Relaxed structures: Y2NiAg

Shear strain was applied to Y2NiAg between [001] and [100]. The strain is the decrease of the right angle between them, in hundredths of a radian. Indices refer to the conventional cell of the ordered crystal (Amm2). Only the atoms relaxed in the strained cells.

Y2NiAg (Amm2), relaxed in AM05 (VASP):
{"group": "Amm2", "cell": {"a": 4.5, "b": 3.698, "c": 10.393}, "sites": [["Ag", "2b", 0.5, 0, 0.5639], ["Ni", "2a", 0, 0, 0.7164], ["Y", "2a", 0, 0, 0.998], ["Y", "2b", 0.5, 0, 0.2793]]}

Y2NiAg (Amm2), relaxed in r2SCAN+rVV10 (our DFT code):
{"group": "Amm2", "cell": {"a": 4.528, "b": 3.737, "c": 10.424}, "sites": [["Ag", "2b", 0.5, 0, 0.5632], ["Ni", "2a", 0, 0, 0.7173], ["Y", "2a", 0, 0, 0.9987], ["Y", "2b", 0.5, 0, 0.2784]]}

Y2NiAg (Amm2), relaxed in r2SCAN-L (VASP):
{"group": "Amm2", "cell": {"a": 4.531, "b": 3.762, "c": 10.523}, "sites": [["Ag", "2b", 0.5, 0, 0.5627], ["Ni", "2a", 0, 0, 0.7185], ["Y", "2a", 0, 0, 0.9979], ["Y", "2b", 0.5, 0, 0.2785]]}

Y2NiAg (Amm2), +2.25% shear strain between [001] and [100], relaxed in r2SCAN (our DFT code):
{"group": "Cm", "cell": {"a": 10.461, "b": 3.76, "c": 4.547, "beta": 91.29}, "sites": [["Ag", "2a", 0.4367, 0, 0.4997], ["Ni", "2a", 0.283, 0, 0.9967], ["Y", "2a", 0.001, 0, 0.0008], ["Y", "2a", 0.2218, 0.5, 0.5028]]}

Y2NiAg (Amm2), +2.25% shear strain between [001] and [100], relaxed in PBEsol (our DFT code):
{"group": "Cm", "cell": {"a": 10.372, "b": 3.712, "c": 4.482, "beta": 91.29}, "sites": [["Ag", "2a", 0.4363, 0, 0.4998], ["Ni", "2a", 0.2829, 0, 0.9968], ["Y", "2a", 0.0022, 0, 0.0008], ["Y", "2a", 0.221, 0.5, 0.5026]]}

Y2NiAg (Amm2), +2.25% shear strain between [001] and [100], relaxed in r2SCAN+rVV10 (our DFT code):
{"group": "Cm", "cell": {"a": 10.425, "b": 3.738, "c": 4.527, "beta": 91.29}, "sites": [["Ag", "2a", 0.4367, 0, 0.4998], ["Ni", "2a", 0.2827, 0, 0.9969], ["Y", "2a", 0.0014, 0, 0.0008], ["Y", "2a", 0.2216, 0.5, 0.5026]]}

Y2NiAg (Amm2), +2.25% shear strain between [001] and [100], relaxed in HSE06 (our DFT code):
{"group": "Cm", "cell": {"a": 10.367, "b": 3.747, "c": 4.649, "beta": 91.29}, "sites": [["Ag", "2a", 0.4376, 0, 0.4996], ["Ni", "2a", 0.283, 0, 0.996], ["Y", "2a", 0.2223, 0.5, 0.5033], ["Y", "2a", 0.4995, 0.5, 0.001]]}

Y2NiAg (Amm2), +4.5% shear strain between [001] and [100], relaxed in r2SCAN (our DFT code):
{"group": "Cm", "cell": {"a": 10.463, "b": 3.76, "c": 4.548, "beta": 92.58}, "sites": [["Ag", "2a", 0.4366, 0, 0.4995], ["Ni", "2a", 0.2832, 0, 0.9934], ["Y", "2a", 0.001, 0, 0.0016], ["Y", "2a", 0.2217, 0.5, 0.5055]]}

Y2NiAg (Amm2), +4.5% shear strain between [001] and [100], relaxed in PBEsol (our DFT code):
{"group": "Cm", "cell": {"a": 10.374, "b": 3.712, "c": 4.483, "beta": 92.58}, "sites": [["Ag", "2a", 0.4363, 0, 0.4996], ["Ni", "2a", 0.283, 0, 0.9936], ["Y", "2a", 0.0022, 0, 0.0017], ["Y", "2a", 0.2209, 0.5, 0.5051]]}

Y2NiAg (Amm2), +4.5% shear strain between [001] and [100], relaxed in r2SCAN+rVV10 (our DFT code):
{"group": "Cm", "cell": {"a": 10.427, "b": 3.738, "c": 4.528, "beta": 92.58}, "sites": [["Ag", "2a", 0.4367, 0, 0.4996], ["Ni", "2a", 0.2829, 0, 0.9938], ["Y", "2a", 0.0014, 0, 0.0016], ["Y", "2a", 0.2215, 0.5, 0.5051]]}

Y2NiAg (Amm2), +4.5% shear strain between [001] and [100], relaxed in HSE06 (our DFT code):
{"group": "Cm", "cell": {"a": 10.369, "b": 3.747, "c": 4.65, "beta": 92.58}, "sites": [["Ag", "2a", 0.4374, 0, 0.4993], ["Ni", "2a", 0.2833, 0, 0.992], ["Y", "2a", 0.2221, 0.5, 0.5066], ["Y", "2a", 0.4995, 0.5, 0.0021]]}

Y2NiAg (Amm2), +6.75% shear strain between [001] and [100], relaxed in r2SCAN (our DFT code):
{"group": "Cm", "cell": {"a": 10.466, "b": 3.76, "c": 4.549, "beta": 93.87}, "sites": [["Ag", "2a", 0.4364, 0, 0.4992], ["Ni", "2a", 0.2834, 0, 0.9902], ["Y", "2a", 0.0011, 0, 0.0024], ["Y", "2a", 0.2215, 0.5, 0.5082]]}

Y2NiAg (Amm2), +6.75% shear strain between [001] and [100], relaxed in PBEsol (our DFT code):
{"group": "Cm", "cell": {"a": 10.377, "b": 3.712, "c": 4.485, "beta": 93.87}, "sites": [["Ag", "2a", 0.4362, 0, 0.4994], ["Ni", "2a", 0.2832, 0, 0.9904], ["Y", "2a", 0.0023, 0, 0.0025], ["Y", "2a", 0.2207, 0.5, 0.5076]]}

Y2NiAg (Amm2), +6.75% shear strain between [001] and [100], relaxed in AM05 (VASP):
{"group": "Cm", "cell": {"a": 10.399, "b": 3.698, "c": 4.502, "beta": 93.87}, "sites": [["Ag", "2a", 0.436, 0, 0.4995], ["Ni", "2a", 0.2839, 0, 0.9905], ["Y", "2a", 0.0021, 0, 0.0025], ["Y", "2a", 0.2205, 0.5, 0.5074]]}

Y2NiAg (Amm2), +6.75% shear strain between [001] and [100], relaxed in r2SCAN+rVV10 (our DFT code):
{"group": "Cm", "cell": {"a": 10.43, "b": 3.738, "c": 4.53, "beta": 93.87}, "sites": [["Ag", "2a", 0.4365, 0, 0.4993], ["Ni", "2a", 0.2831, 0, 0.9907], ["Y", "2a", 0.0015, 0, 0.0024], ["Y", "2a", 0.2213, 0.5, 0.5076]]}

Y2NiAg (Amm2), +6.75% shear strain between [001] and [100], relaxed in r2SCAN-L (VASP):
{"group": "Cm", "cell": {"a": 10.527, "b": 3.76, "c": 4.535, "beta": 93.87}, "sites": [["Ag", "2a", 0.4372, 0, 0.4989], ["Ni", "2a", 0.2819, 0, 0.9908], ["Y", "2a", 0.0022, 0, 0.0025], ["Y", "2a", 0.2212, 0.5, 0.5078]]}

Y2NiAg (Amm2), +6.75% shear strain between [001] and [100], relaxed in HSE06 (our DFT code):
{"group": "Cm", "cell": {"a": 10.372, "b": 3.747, "c": 4.651, "beta": 93.87}, "sites": [["Ag", "2a", 0.4371, 0, 0.499], ["Ni", "2a", 0.2839, 0, 0.9879], ["Y", "2a", 0.2218, 0.5, 0.51], ["Y", "2a", 0.4995, 0.5, 0.0031]]}
